Relaxed structures: YSc7

In YSc7, one Y atom in 4 was replaced by Zr or La. All runs used one cell of 32 atoms, in which the atoms and the lattice relaxed.

YSc7 (Fm-3m), relaxed in r2SCAN+SOC:
{"group": "Fm-3m", "cell": {"a": 9.406}, "sites": [["Sc", "4b", 0, 0, 0.5], ["Sc", "24d", 0, 0.25, 0.25], ["Y", "4a", 0, 0, 0]]}

YSc7 (Fm-3m), relaxed in HSE06:
{"group": "Fm-3m", "cell": {"a": 9.452}, "sites": [["Sc", "4b", 0, 0, 0.5], ["Sc", "24d", 0, 0.25, 0.25], ["Y", "4a", 0, 0, 0]]}

Zr substituting for Y in YSc7 (Fm-3m), 1 in 4, relaxed in r2SCAN:
{"group": "Pm-3m", "cell": {"a": 9.363}, "sites": [["Sc", "1b", 0.5, 0.5, 0.5], ["Sc", "3d", 0, 0, 0.5], ["Sc", "12i", 0, 0.2442, 0.2442], ["Sc", "12j", 0.2491, 0.2491, 0.5], ["Y", "3c", 0, 0.5, 0.5], ["Zr", "1a", 0, 0, 0]]}

Zr substituting for Y in YSc7 (Fm-3m), 1 in 4, relaxed in PBEsol:
{"group": "Pm-3m", "cell": {"a": 9.175}, "sites": [["Sc", "1b", 0.5, 0.5, 0.5], ["Sc", "3d", 0, 0, 0.5], ["Sc", "12i", 0, 0.2447, 0.2447], ["Sc", "12j", 0.2493, 0.2493, 0.5], ["Y", "3c", 0, 0.5, 0.5], ["Zr", "1a", 0, 0, 0]]}

Zr substituting for Y in YSc7 (Fm-3m), 1 in 4, relaxed in r2SCAN+SOC:
{"group": "Pm-3m", "cell": {"a": 9.363}, "sites": [["Sc", "1b", 0.5, 0.5, 0.5], ["Sc", "3d", 0, 0, 0.5], ["Sc", "12i", 0, 0.2442, 0.2442], ["Sc", "12j", 0.2491, 0.2491, 0.5], ["Y", "3c", 0, 0.5, 0.5], ["Zr", "1a", 0, 0, 0]]}

Zr substituting for Y in YSc7 (Fm-3m), 1 in 4, relaxed in HSE06:
{"group": "Pm-3m", "cell": {"a": 9.411}, "sites": [["Sc", "1b", 0.5, 0.5, 0.5], ["Sc", "3d", 0, 0, 0.5], ["Sc", "12i", 0, 0.2436, 0.2436], ["Sc", "12j", 0.2487, 0.2487, 0.5], ["Y", "3c", 0, 0.5, 0.5], ["Zr", "1a", 0, 0, 0]]}

La substituting for Y in YSc7 (Fm-3m), 1 in 4, relaxed in r2SCAN:
{"group": "Pm-3m", "cell": {"a": 9.408}, "sites": [["La", "1a", 0, 0, 0], ["Sc", "1b", 0.5, 0.5, 0.5], ["Sc", "3d", 0, 0, 0.5], ["Sc", "12i", 0, 0.25, 0.25], ["Sc", "12j", 0.2496, 0.2496, 0.5], ["Y", "3c", 0, 0.5, 0.5]]}

La substituting for Y in YSc7 (Fm-3m), 1 in 4, relaxed in PBEsol:
{"group": "Pm-3m", "cell": {"a": 9.219}, "sites": [["La", "1a", 0, 0, 0], ["Sc", "1b", 0.5, 0.5, 0.5], ["Sc", "3d", 0, 0, 0.5], ["Sc", "12i", 0, 0.2503, 0.2503], ["Sc", "12j", 0.2498, 0.2498, 0.5], ["Y", "3c", 0, 0.5, 0.5]]}

La substituting for Y in YSc7 (Fm-3m), 1 in 4, relaxed in r2SCAN+SOC:
{"group": "Pm-3m", "cell": {"a": 9.408}, "sites": [["La", "1a", 0, 0, 0], ["Sc", "1b", 0.5, 0.5, 0.5], ["Sc", "3d", 0, 0, 0.5], ["Sc", "12i", 0, 0.2502, 0.2502], ["Sc", "12j", 0.2496, 0.2496, 0.5], ["Y", "3c", 0, 0.5, 0.5]]}

La substituting for Y in YSc7 (Fm-3m), 1 in 4, relaxed in HSE06:
{"group": "Pm-3m", "cell": {"a": 9.458}, "sites": [["La", "1a", 0, 0, 0], ["Sc", "1b", 0.5, 0.5, 0.5], ["Sc", "3d", 0, 0, 0.5], ["Sc", "12i", 0, 0.2496, 0.2496], ["Sc", "12j", 0.2493, 0.2493, 0.5], ["Y", "3c", 0, 0.5, 0.5]]}
